Computed properties of Sr3CaAu2Sb2 (P-4m2)

Sr3CaAu2Sb2 was built from Sr2AuSb (Fm-3m) by replacing 25% of the Sr by Ca in an ordered pattern.

Our DFT code relaxed the cell in HSE06, with our DFT code's soft PAW datasets, plane waves to 420 eV, Gaussian smearing of 0.02 eV. A copy was also relaxed with r2SCAN (our DFT code) and the machine-learned potential PET-OMAD-S.

Computing times, on virtual CPUs of a shared AMD EPYC server
Method | k-points | One run
HSE06 (our DFT code) | 5×5×3 | 73 s on 2 CPUs
r2SCAN (our DFT code) | 5×5×3 | 62 s on 1 CPU
PET-OMAD-S | n/a | under 1 s on 1 CPU
One run is the wall time to compute the 8-atom cell from scratch, at fixed geometry with those k-points, plus any analysis of its bands, orbitals and charges, which differs between methods.

Spin-orbit coupling is left out of the properties listed below, though the crystal holds Sb.

{"space_group": "P-4m2 (No. 115)", "abc_angstrom": [5.53, 5.53, 7.786], "angles": [90, 90, 90], "sites": [["Ca", "1b", 0.5, 0.5, 0], ["Sr", "1d", 0, 0, 0.5], ["Sr", "1c", 0.5, 0.5, 0.5], ["Sr", "1a", 0, 0, 0], ["Sb", "2g", 0.5, 0, 0.2404], ["Au", "2g", 0, 0.5, 0.2444]]}

At 0 K, HSE06 finds no imaginary vibration at the zone centre. Its HSE06 energy of mixing from Sr2AuSb and Ca2AuSb in the Fm-3m structure is +8 meV/atom.

Property | Method and value
Band gap (eV) | HSE06 gives 0.71, r2SCAN gives 0.77
Formation energy (eV/atom) | HSE06 gives −0.966, r2SCAN gives −1.051, PET-OMAD-S gives −0.905
Volume per atom (Å³) | HSE06 gives 29.76, r2SCAN gives 29.53, PET-OMAD-S gives 28.15
Bulk modulus (GPa) | PET-OMAD-S gives 43

In HSE06 the gap is direct in this ordered cell. Local-orbital LDA in the program SIESTA disagrees on the band gap, giving 0.31 eV. SOGGA typically makes a semiconductor's gap 1.2 eV too narrow. SOGGA in the program VASP disagrees on the band gap, giving 0.36 eV.